Relaxed structures from a DFT study of InGaZnO4 (R3m) with Mg on 25% of the Zn sites (3.1×10²¹ cm⁻³); crystal with Ga and Zn in separate layers, periodic array of neutral dopants, at the undoped r2SCAN lattice

They can include metastable forms, forms that only their symmetry keeps from distorting, and reference structures, such as a clean host or a free molecule. Many lattices were held, and may come from another functional.

A doped cell (Ga4In4MgZn3O16), relaxed in r2SCAN on the undoped crystal's lattice:
{"group": "R3m", "cell": {"a": 6.621, "c": 25.765}, "sites": [["Ga", "3a", 0, 0, 0.5684], ["Ga", "9b", 0.1673, 0.3345, 0.902], ["In", "3a", 0, 0, 0.7841], ["In", "9b", 0.0009, 0.5005, 0.7843], ["Mg", "3a", 0, 0, 0.9979], ["O", "3a", 0, 0, 0.0755], ["O", "3a", 0, 0, 0.4925], ["O", "3a", 0, 0, 0.6451], ["O", "3a", 0, 0, 0.9055], ["O", "9b", 0.0014, 0.5007, 0.4929], ["O", "9b", 0.1667, 0.3334, 0.4101], ["O", "9b", 0.1668, 0.3336, 0.2357], ["O", "9b", 0.1672, 0.3344, 0.9786], ["Zn", "9b", 0.0012, 0.5006, 0.0003]]}
